Ti7Rh (Immm)

The starting structure is a calculated one from the Alexandria database (agm005548081).

r2SCAN: meta-GGA DFT (our DFT code), gave the structure
HSE06: hybrid DFT (our DFT code), at the r2SCAN geometry
PBEsol: plane-wave DFT (our DFT code), relaxed for itself
MACE-MPA-0: machine-learned potential, relaxed for itself

Computing times, on virtual CPUs of a shared AMD EPYC server
Method | k-points | One run
r2SCAN (our DFT code) | 12×12×12 | 85 s on 2 CPUs
r2SCAN (VASP) | 12×12×12 | not given
PBEsol (our DFT code) | 12×12×12 | 1.8 min on 1 CPU
r2SCAN+D3(BJ)+SOC (our DFT code) | 12×12×12 | 94 s on 6 CPUs
HSE06 (our DFT code) | 11×11×11 | 2.1 min on 16 CPUs
MACE-MPA-0 | n/a | under 1 s on 1 CPU
One run is the wall time to compute the 8-atom cell from scratch, at fixed geometry with those k-points, plus any analysis of its bands, orbitals and charges, which differs between methods.

HSE06 tends to make a metal's bands too wide and its moments too large, so a GGA is often nearer to measurement. The density of states is a broadened average over interpolated bands, and can be 20% or more from the value at the Fermi level itself.

The crystal is orthorhombic (Immm). Its primitive cell in extended XYZ format, in Å:
8
Lattice="-3.0895 0 0 0 4.532 0 1.5448 -2.266 -9.4336" pbc="T T T"
Ti 0 0 0
Ti -1.545 2.266 -4.442
Ti 0 0 -4.991
Ti 0 2.266 -6.951
Ti -1.545 0 -2.483
Ti 0 2.266 -2.079
Ti -1.545 0 -7.354
Rh -1.545 2.266 0

Property | r2SCAN | HSE06 | PBEsol | MACE-MPA-0
Formation energy (eV/atom) | −0.216 | n/a | −0.207 | −0.207
Volume per atom (Å³) | 16.51 | n/a | 15.98 | 16.45
Bulk modulus (GPa) | n/a | n/a | 131 | 137
Density of states at E_F (states/eV per atom) | 1.23 | 0.82 | 1.40 | n/a
Shear modulus (GPa) | n/a | n/a | 45 | 43
Debye temperature from elasticity (K) | n/a | n/a | 375 | 368
Highest phonon at Γ (cm⁻¹) | n/a | n/a | 266 | 236

It has no band gap in r2SCAN, and the states at the Fermi level are mainly Ti d. It has none in HSE06 either.

At 0 K, PBEsol finds no imaginary vibration at the zone centre, though MACE-MPA-0 finds it unstable, with imaginary vibration in a supercell of 64 atoms (down to 26i cm⁻¹).